Computed properties of ZrTiAs2 (P-6m2)

ZrTiAs2 was built from ZrTiAs2 (P-6m2; itself made from ZrAs by substitution) by rearranging the Ti and Zr atoms into a pattern of space group P-6m2.

We optimised the atoms and lattice with plane-wave PBEsol in VASP, keeping the symmetry. For comparison we relaxed it with the machine-learned potential PET-OMat-S.

Computing times, on virtual CPUs of a shared server
Method | k-points | One run
PBEsol (VASP) | 11×11×2 | 2.6 min on 8 CPUs
LAK (VASP) | 11×11×2 | 24 min on 16 CPUs
PET-OMat-S | n/a | under 1 s on 1 CPU
One run is the wall time to compute the 16-atom cell from scratch, at fixed geometry with those k-points, plus any analysis of its bands, orbitals and charges, which differs between methods.

The density of states is a broadened average over interpolated bands, and can be 20% or more from the value at the Fermi level itself. The k-mesh alone can make changes of about 3% in the density of states, so its trend here is hardly resolved.

Method | Formation energy (eV/atom) | Volume per atom (Å³) | Bulk modulus (GPa) | Density of states within 0.4 eV of E_F (states/eV per atom)
PBEsol | −1.089 | 18.37 | n/a | 0.43
PET-OMat-S | −1.019 | 19.03 | 117 | n/a

It has no band gap in PBEsol, and the states at the Fermi level are mainly Ti d and Zr d. Local-orbital BLYP in the program SIESTA disagrees on the density of states within 0.4 eV of E_F, giving 0.56 states/eV per atom.

At 0 K, PET-OMat-S finds no imaginary vibration in a supercell of 64 atoms. In PBEsol another ordering, of space group P-6m2, lies 5 meV/atom lower.

The crystal is hexagonal, P-6m2 (No. 187), with a = 3.699 Å, c = 24.806 Å. Its sites are Ti 2i (2/3, 1/3, 0.1724), 2g (0, 0, 0.0629); Zr 2i (2/3, 1/3, 0.3054), 2g (0, 0, 0.4297); As 2h (1/3, 2/3, 0.1176), 2h (1/3, 2/3, 0.3676), 1e (2/3, 1/3, 0), 1f (2/3, 1/3, 1/2), 2g (0, 0, 0.2350).